Relaxed structures: PdMg

In PdMg, every Pd atom was replaced by Zn, Zr or Ru. Each began in the structure of PdMg, and the atoms and the lattice relaxed within its symmetry.

ZnMg (P4/mmm), unstable to distortion according to a learned potential, relaxed in PBEsol (VASP):
{"group": "P4/mmm", "cell": {"a": 3.195, "c": 3.379}, "sites": [["Mg", "1a", 0, 0, 0], ["Zn", "1d", 0.5, 0.5, 0.5]]}

ZrMg (Pm-3m), relaxed in PBEsol (VASP):
{"group": "Pm-3m", "cell": {"a": 3.488}, "sites": [["Mg", "1a", 0, 0, 0], ["Zr", "1b", 0.5, 0.5, 0.5]]}

RuMg (P4/mmm), unstable to distortion according to a learned potential, relaxed in PBEsol (VASP):
{"group": "P4/mmm", "cell": {"a": 2.698, "c": 4.144}, "sites": [["Mg", "1a", 0, 0, 0], ["Ru", "1d", 0.5, 0.5, 0.5]]}

ZrMg (P4/mmm), held on the lattice of PdMg, relaxed in PBEsol (VASP):
{"group": "P4/mmm", "cell": {"a": 3.033, "c": 3.367}, "sites": [["Mg", "1a", 0, 0, 0], ["Zr", "1d", 0.5, 0.5, 0.5]]}
